Relaxed structures: KAg2PS4

In KAg2PS4, every K atom was replaced by Li, Na, Rb or Cs. Each began in the structure of KAg2PS4, and the atoms and the lattice relaxed within its symmetry.

KAg2PS4 (I-42m), relaxed in r2SCAN+D3(BJ) (VASP):
{"group": "I-42m", "cell": {"a": 6.609, "c": 8.045}, "sites": [["Ag", "4d", 0, 0.5, 0.25], ["K", "2b", 0, 0, 0.5], ["P", "2a", 0, 0, 0], ["S", "8i", 0.1818, 0.1818, 0.8586]]}

KAg2PS4 (I-42m), relaxed in optB88-vdW (CP2K):
{"group": "I-42m", "cell": {"a": 6.723, "c": 8.104}, "sites": [["Ag", "4d", 0, 0.5, 0.25], ["K", "2b", 0, 0, 0.5], ["P", "2a", 0, 0, 0], ["S", "8i", 0.1817, 0.1817, 0.8572]]}

LiAg2PS4 (I-42m), relaxed in r2SCAN+D3(BJ) (VASP):
{"group": "I-42m", "cell": {"a": 5.544, "c": 10.774}, "sites": [["Ag", "4d", 0, 0.5, 0.25], ["Li", "2b", 0, 0, 0.5], ["P", "2a", 0, 0, 0], ["S", "8i", 0.2163, 0.2163, 0.8935]]}

LiAg2PS4 (I-42m), relaxed in optB88-vdW (CP2K):
{"group": "I-42m", "cell": {"a": 5.598, "c": 11.062}, "sites": [["Ag", "4d", 0, 0.5, 0.25], ["Li", "2b", 0, 0, 0.5], ["P", "2a", 0, 0, 0], ["S", "8i", 0.2176, 0.2176, 0.8938]]}

NaAg2PS4 (I-42m), relaxed in r2SCAN+D3(BJ) (VASP):
{"group": "I-42m", "cell": {"a": 6.108, "c": 9.353}, "sites": [["Ag", "4d", 0, 0.5, 0.25], ["Na", "2b", 0, 0, 0.5], ["P", "2a", 0, 0, 0], ["S", "8i", 0.1976, 0.1976, 0.8797]]}

NaAg2PS4 (I-42m), relaxed in optB88-vdW (CP2K):
{"group": "I-42m", "cell": {"a": 6.215, "c": 9.496}, "sites": [["Ag", "4d", 0, 0.5, 0.25], ["Na", "2b", 0, 0, 0.5], ["P", "2a", 0, 0, 0], ["S", "8i", 0.1972, 0.1972, 0.8789]]}

RbAg2PS4 (I-42m), relaxed in r2SCAN+D3(BJ) (VASP):
{"group": "I-42m", "cell": {"a": 6.64, "c": 8.227}, "sites": [["Ag", "4d", 0, 0.5, 0.25], ["P", "2a", 0, 0, 0], ["Rb", "2b", 0, 0, 0.5], ["S", "8i", 0.1801, 0.1801, 0.8602]]}

RbAg2PS4 (I-42m), relaxed in optB88-vdW (CP2K):
{"group": "I-42m", "cell": {"a": 6.747, "c": 8.318}, "sites": [["Ag", "4d", 0, 0.5, 0.25], ["P", "2a", 0, 0, 0], ["Rb", "2b", 0, 0, 0.5], ["S", "8i", 0.1802, 0.1802, 0.8593]]}

CsAg2PS4 (I-42m), unstable to distortion according to a learned potential, relaxed in r2SCAN+D3(BJ) (VASP):
{"group": "I-42m", "cell": {"a": 6.705, "c": 8.477}, "sites": [["Ag", "4d", 0, 0.5, 0.25], ["Cs", "2b", 0, 0, 0.5], ["P", "2a", 0, 0, 0], ["S", "8i", 0.1772, 0.1772, 0.8621]]}

CsAg2PS4 (I-42m), unstable to distortion according to a learned potential, relaxed in optB88-vdW (CP2K):
{"group": "I-42m", "cell": {"a": 6.811, "c": 8.588}, "sites": [["Ag", "4d", 0, 0.5, 0.25], ["Cs", "2b", 0, 0, 0.5], ["P", "2a", 0, 0, 0], ["S", "8i", 0.1772, 0.1772, 0.8616]]}

RbAg2PS4 (I-42m), held on the lattice of KAg2PS4, relaxed in PBEsol (VASP):
{"group": "I-42m", "cell": {"a": 6.504, "c": 8.276}, "sites": [["Ag", "4d", 0, 0.5, 0.25], ["P", "2a", 0, 0, 0], ["Rb", "2b", 0, 0, 0.5], ["S", "8i", 0.1834, 0.1834, 0.8589]]}

RbAg2PS4 (I-42m), held on the lattice of KAg2PS4, relaxed in r2SCAN+D3(BJ) (VASP):
{"group": "I-42m", "cell": {"a": 6.609, "c": 8.047}, "sites": [["Ag", "4d", 0, 0.5, 0.25], ["P", "2a", 0, 0, 0], ["Rb", "2b", 0, 0, 0.5], ["S", "8i", 0.1813, 0.1813, 0.8591]]}

RbAg2PS4 (I-42m), held on the lattice of KAg2PS4, relaxed in optB88-vdW (CP2K):
{"group": "I-42m", "cell": {"a": 6.723, "c": 8.103}, "sites": [["Ag", "4d", 0, 0.5, 0.25], ["P", "2a", 0, 0, 0], ["Rb", "2b", 0, 0, 0.5], ["S", "8i", 0.1813, 0.1813, 0.8579]]}
